Relaxed structures: AgIn5

The outermost plane of In on both faces of a (110) film of AgIn5 was replaced by Zn, Ga or Cd. The film has 24 atoms in its cell. They relaxed, at the in-plane lattice that an earlier step gave it.

A (110) film of AgIn5, about 9 Å thick, relaxed in PBEsol:
24
Lattice="13.7279 0 0 0 4.5493 0 0 0 19.9143" pbc="T T F"
In 1.813 0 6.434
In 11.914 0 6.434
In 4.215 2.275 6.37
In 9.513 2.275 6.37
In 6.864 0 6.56
Ag 0 2.275 6.955
In 4.42 0 8.766
In 9.308 0 8.766
In 2.097 2.275 8.845
In 6.864 2.275 8.829
In 11.631 2.275 8.845
Ag 0 0 8.981
Ag 0 2.275 10.933
In 2.097 0 11.069
In 6.864 0 11.085
In 11.631 0 11.069
In 4.42 2.275 11.148
In 9.308 2.275 11.148
Ag 0 0 12.96
In 6.864 2.275 13.354
In 4.215 0 13.544
In 9.513 0 13.544
In 1.813 2.275 13.48
In 11.914 2.275 13.48

A (110) film of AgIn5, about 9 Å thick, relaxed in r2SCAN:
24
Lattice="13.7279 0 0 0 4.5493 0 0 0 19.9143" pbc="T T F"
In 4.224 2.275 6.301
In 9.504 2.275 6.301
In 1.841 0 6.398
In 11.887 0 6.398
In 6.864 0 6.454
Ag 0 2.275 6.963
In 4.462 0 8.747
In 9.266 0 8.747
In 2.145 2.275 8.84
In 6.864 2.275 8.784
In 11.583 2.275 8.84
Ag 0 0 8.981
Ag 0 2.275 10.933
In 2.145 0 11.075
In 6.864 0 11.13
In 11.583 0 11.075
In 4.462 2.275 11.168
In 9.266 2.275 11.168
Ag 0 0 12.951
In 1.841 2.275 13.516
In 6.864 2.275 13.46
In 11.887 2.275 13.516
In 4.224 0 13.613
In 9.504 0 13.613

A (110) film of AgIn5, about 9 Å thick, with Zn for the outermost In, relaxed in PBEsol:
24
Lattice="13.7279 0 0 0 4.5493 0 0 0 20.1733" pbc="T T F"
Zn 2.535 2.275 6.561
Zn 11.193 2.275 6.561
Zn 1.364 0 6.956
Zn 12.364 0 6.956
In 4.208 0 7.299
In 9.52 0 7.299
Ag 0 2.275 7.488
Zn 6.864 0 7.813
In 2.61 2.275 9.226
In 6.864 2.275 9.157
In 11.118 2.275 9.226
Ag 0 0 9.299
In 2.61 0 10.948
In 11.118 0 10.948
Ag 0 2.275 10.874
In 6.864 0 11.016
Zn 6.864 2.275 12.361
Ag 0 0 12.685
In 4.208 2.275 12.874
In 9.52 2.275 12.874
Zn 1.364 2.275 13.218
Zn 12.364 2.275 13.218
Zn 2.535 0 13.612
Zn 11.193 0 13.612

A (110) film of AgIn5, about 9 Å thick, with Zn for the outermost In, relaxed in r2SCAN:
24
Lattice="13.7279 0 0 0 4.5493 0 0 0 20.1733" pbc="T T F"
Zn 2.578 2.275 6.55
Zn 11.15 2.275 6.55
Zn 1.368 0 6.874
Zn 12.36 0 6.874
In 4.231 0 7.132
In 9.497 0 7.132
Ag 0 2.275 7.374
Zn 6.864 0 7.766
In 6.864 2.275 9.142
In 2.619 2.275 9.21
In 11.109 2.275 9.21
Ag 0 0 9.265
Ag 0 2.275 10.908
In 2.619 0 10.964
In 6.864 0 11.031
In 11.109 0 10.964
Zn 6.864 2.275 12.407
Ag 0 0 12.799
In 4.231 2.275 13.042
In 9.497 2.275 13.042
Zn 1.368 2.275 13.299
Zn 12.36 2.275 13.299
Zn 2.578 0 13.624
Zn 11.15 0 13.624

A (110) film of AgIn5, about 9 Å thick, with Ga for the outermost In, relaxed in PBEsol:
24
Lattice="13.7279 0 0 0 4.5493 0 0 0 20.1733" pbc="T T F"
Ga 2.847 2.275 6.182
Ga 10.881 2.275 6.182
Ga 1.436 0 6.643
Ga 12.292 0 6.643
Ag 0 2.275 7.2
Ga 6.864 0 7.423
In 4.204 0 8.394
In 9.523 0 8.394
In 2.201 2.275 9.069
In 6.864 2.275 9.106
In 11.527 2.275 9.069
Ag 0 0 9.163
Ag 0 2.275 11.01
In 2.201 0 11.104
In 6.864 0 11.068
In 11.527 0 11.104
In 4.204 2.275 11.779
In 9.523 2.275 11.779
Ga 6.864 2.275 12.75
Ag 0 0 12.973
Ga 1.436 2.275 13.531
Ga 12.292 2.275 13.531
Ga 2.847 0 13.992
Ga 10.881 0 13.992

A (110) film of AgIn5, about 9 Å thick, with Cd for the outermost In, relaxed in PBEsol:
24
Lattice="13.7279 0 0 0 4.5493 0 0 0 20.1733" pbc="T T F"
Cd 1.98 0 6.75
Cd 6.864 0 6.746
Cd 11.748 0 6.75
Cd 4.184 2.275 6.788
Cd 9.544 2.275 6.788
Ag 0 2.275 7.001
Ag 0 0 8.894
In 4.434 0 8.874
In 9.294 0 8.874
In 6.864 2.275 8.885
In 1.992 2.275 9.038
In 11.736 2.275 9.038
In 1.992 0 11.135
In 11.736 0 11.135
In 6.864 0 11.288
Ag 0 2.275 11.279
In 4.434 2.275 11.299
In 9.294 2.275 11.299
Ag 0 0 13.172
Cd 4.184 0 13.385
Cd 9.544 0 13.385
Cd 1.98 2.275 13.424
Cd 6.864 2.275 13.428
Cd 11.748 2.275 13.424
